Relaxed structures: Hf3ZrO8

In Hf3ZrO8, every Zr atom was replaced by Ti, Ge, Nb or Sn. Each began in the structure of Hf3ZrO8, and the atoms and the lattice relaxed within its symmetry.

Hf3GeO8 (Pmm2), held on the lattice of Hf3ZrO8, relaxed in PBE (VASP):
{"group": "Pmm2", "cell": {"a": 3.598, "b": 7.193, "c": 5.241}, "sites": [["Ge", "1a", 0, 0, 0.028], ["Hf", "1b", 0, 0.5, 0.9784], ["Hf", "2h", 0.5, 0.255, 0.4994], ["O", "1c", 0.5, 0, 0.3562], ["O", "1c", 0.5, 0, 0.8546], ["O", "1d", 0.5, 0.5, 0.2853], ["O", "1d", 0.5, 0.5, 0.7955], ["O", "2g", 0, 0.2328, 0.1732], ["O", "2g", 0, 0.2701, 0.6784]]}
